Relaxed structures: Ga5Al3N8

A uniaxial stress strained Ga5Al3N8 along [001]. Positive strain is tensile. Indices refer to the conventional cell of the ordered crystal (Cm). On the hexagonal axes of the simpler crystal in which Al and Ga aren't told apart, [001] is of the type <10-11>. The atoms and the rest of the lattice relaxed, so that the only stress is the imposed one.

Ga5Al3N8 (Cm), -2% uniaxial strain along [001], relaxed in PBEsol (VASP):
{"group": "Cm", "cell": {"a": 10.188, "b": 6.338, "c": 7.337, "beta": 132.41}, "sites": [["Al", "2a", 0.4185, 0.5, 0.8339], ["Al", "4b", 0.1681, 0.2501, 0.3333], ["Ga", "2a", 0.3343, 0, 0.1698], ["Ga", "2a", 0.336, 0.5, 0.1689], ["Ga", "2a", 0.4178, 0, 0.8342], ["Ga", "4b", 0.0842, 0.2508, 0.6676], ["N", "2a", 0.141, 0, 0.1674], ["N", "2a", 0.1467, 0.5, 0.1734], ["N", "2a", 0.2264, 0, 0.8316], ["N", "2a", 0.2308, 0.5, 0.831], ["N", "4b", 0.3909, 0.2544, 0.6634], ["N", "4b", 0.481, 0.2494, 0.3306]]}

Ga5Al3N8 (Cm), -1% uniaxial strain along [001], relaxed in PBEsol (VASP):
{"group": "Cm", "cell": {"a": 10.212, "b": 6.323, "c": 7.412, "beta": 132.77}, "sites": [["Al", "2a", 0.4184, 0.5, 0.8337], ["Al", "4b", 0.168, 0.25, 0.3332], ["Ga", "2a", 0.3338, 0, 0.1689], ["Ga", "2a", 0.3354, 0.5, 0.168], ["Ga", "2a", 0.4176, 0, 0.834], ["Ga", "4b", 0.0837, 0.2508, 0.6667], ["N", "2a", 0.141, 0, 0.1672], ["N", "2a", 0.1467, 0.5, 0.1732], ["N", "2a", 0.227, 0, 0.8328], ["N", "2a", 0.2315, 0.5, 0.8322], ["N", "4b", 0.3909, 0.2544, 0.6633], ["N", "4b", 0.4817, 0.2495, 0.3319]]}

Ga5Al3N8 (Cm), +1% uniaxial strain along [001], relaxed in PBEsol (VASP):
{"group": "Cm", "cell": {"a": 10.267, "b": 6.295, "c": 7.463, "beta": 132.7}, "sites": [["Al", "2a", 0.0847, 0, 0.1666], ["Al", "4b", 0.3347, 0.25, 0.667], ["Ga", "2a", 0.0837, 0.5, 0.1664], ["Ga", "2a", 0.1657, 0, 0.8329], ["Ga", "2a", 0.1681, 0.5, 0.8339], ["Ga", "4b", 0.4178, 0.2507, 0.3351], ["N", "2a", 0.3934, 0, 0.1652], ["N", "2a", 0.3984, 0.5, 0.1658], ["N", "2a", 0.4737, 0, 0.8268], ["N", "2a", 0.4741, 0.5, 0.833], ["N", "4b", 0.1488, 0.2496, 0.6659], ["N", "4b", 0.2278, 0.2455, 0.3367]]}

Ga5Al3N8 (Cm), +2% uniaxial strain along [001], relaxed in PBEsol (VASP):
{"group": "Cm", "cell": {"a": 10.297, "b": 6.282, "c": 7.438, "beta": 132.27}, "sites": [["Al", "2a", 0.0846, 0, 0.1667], ["Al", "4b", 0.3347, 0.25, 0.6671], ["Ga", "2a", 0.0837, 0.5, 0.1666], ["Ga", "2a", 0.1661, 0, 0.8337], ["Ga", "2a", 0.1684, 0.5, 0.8347], ["Ga", "4b", 0.4181, 0.2507, 0.3359], ["N", "2a", 0.3931, 0, 0.1644], ["N", "2a", 0.3981, 0.5, 0.1649], ["N", "2a", 0.4737, 0, 0.8267], ["N", "2a", 0.4741, 0.5, 0.8329], ["N", "4b", 0.1485, 0.2496, 0.665], ["N", "4b", 0.2278, 0.2455, 0.3366]]}

Ga5Al3N8 (Cm), +2% uniaxial strain along [001], other dimensions held, relaxed in PBEsol (VASP):
{"group": "Cm", "cell": {"a": 10.336, "b": 6.308, "c": 7.488, "beta": 132.5}, "sites": [["Al", "2a", 0.0846, 0, 0.1666], ["Al", "4b", 0.3346, 0.25, 0.667], ["Ga", "2a", 0.0836, 0.5, 0.1665], ["Ga", "2a", 0.1659, 0, 0.8333], ["Ga", "2a", 0.1683, 0.5, 0.8343], ["Ga", "4b", 0.4179, 0.2506, 0.3355], ["N", "2a", 0.3933, 0, 0.1647], ["N", "2a", 0.3982, 0.5, 0.1652], ["N", "2a", 0.4738, 0, 0.8269], ["N", "2a", 0.4742, 0.5, 0.8331], ["N", "4b", 0.1486, 0.2496, 0.6653], ["N", "4b", 0.2279, 0.2455, 0.3368]]}
